PtCo3Sn2Si2 (Pm)

This crystal was derived from PtNi3Ge2Si2 (Pm; itself made from NiSi by substitution) by replacing Ni by Co, then replacing Ge by Sn.

r2SCAN: meta-GGA DFT (VASP), gave the structure
PBEsol: plane-wave DFT (VASP), relaxed for itself
PET-OMat-S: machine-learned potential, relaxed for itself

Computing times, on virtual CPUs of a shared Intel Xeon server
Method | k-points | One run
r2SCAN (VASP) | 7×11×6 | not given
r2SCAN (GPAW) | 7×11×6 | 5.8 min on 8 CPUs
PBEsol (VASP) | 7×11×6 | not given
MS2 (GPAW) | 7×11×6 | 6.2 min on 8 CPUs
PET-OMat-S | n/a | under 1 s on 1 CPU
One run is the wall time to compute the 8-atom cell from scratch, at fixed geometry with those k-points, plus any analysis of its bands, orbitals and charges, which differs between methods.

A machine-learned potential finds that this structure, once disturbed, distorts and gains at least 5 meV per atom. The properties listed below are for a state with no moment on Co. The density of states is a broadened average over interpolated bands, and can be 20% or more from the value at the Fermi level itself.

{"space_group": "Pm (No. 6)", "abc_angstrom": [5.478, 3.485, 6.304], "angles": [90, 92.06, 90], "sites": [["Si", "1a", 0.2394, 0, 0.4007], ["Si", "1a", 0.6767, 0, 0.079], ["Co", "1a", 0.4919, 0, 0.6829], ["Co", "1b", 0.5046, 0.5, 0.2803], ["Co", "1a", 0.9722, 0, 0.8432], ["Sn", "1b", 0.807, 0.5, 0.5955], ["Sn", "1b", 0.3066, 0.5, 0.9014], ["Pt", "1b", 0.0015, 0.5, 0.2171]]}

Property | Method and value
Formation energy (eV/atom) | r2SCAN gives −0.114, PBEsol gives −0.288, PET-OMat-S gives −0.219
Volume per atom (Å³) | r2SCAN gives 15.03, PBEsol gives 14.78, PET-OMat-S gives 15.39
Bulk modulus (GPa) | PET-OMat-S gives 134
Density of states at E_F (states/eV per atom) | r2SCAN gives 0.54, PBEsol gives 0.61

It has no band gap in r2SCAN, and the states at the Fermi level are mainly Co d.

At 0 K, PET-OMat-S finds it unstable, with imaginary vibration in a supercell of 64 atoms (down to 72i cm⁻¹).